Crystal record: PbSi4 (I-4m2)

PbSi4 was derived from PbSn4 (I-4m2; itself made from Sn by substitution) by replacing Sn by Si.

Method
PBEsol: plane-wave DFT, gave the structure
MACE-MPA-0: machine-learned potential, relaxed for itself

Computing times, on virtual CPUs of a shared Intel Xeon (Granite Rapids) server
Method | k-points | One run
PBEsol | 7×7×7 | 82 s on 1 CPU
MACE-MPA-0 | n/a | under 1 s on 1 CPU
One run is the wall time to compute the 10-atom cell from scratch, at fixed geometry with those k-points, plus any analysis of its bands, orbitals and charges, which differs between methods.

The density of states is a broadened average over interpolated bands, and can be 20% or more from the value at the Fermi level itself.

Structure
The crystal is tetragonal (I-4m2). Its primitive cell in POSCAR format:
PbSi4
1.0
0 -4.0138 0
-4.0138 0 0
2.0069 -2.0069 -14.4255
Si Pb
8 2
Direct
0.7055 0.2945 0.5891
0.0897 0.9103 0.8207
0.5453 0.9547 0.9093
0.5 0.5 0
0.9547 0.5453 0.0907
0.9103 0.0897 0.1793
0.2945 0.7055 0.4109
0.75 0.75 0.5
0.1475 0.3525 0.7049
0.3525 0.1475 0.2951

Stability
At 0 K, MACE-MPA-0 finds no imaginary vibration in a supercell of 40 atoms. In PBEsol it is unstable against its elements.

Properties
Formation energy (eV/atom): PBEsol gives 0.252, MACE-MPA-0 gives 0.244
Volume per atom (Å³): PBEsol gives 23.24, MACE-MPA-0 gives 24.04
Bulk modulus (GPa): MACE-MPA-0 gives 63
Density of states at E_F (states/eV per atom): PBEsol gives 0.09

It has no band gap in PBEsol.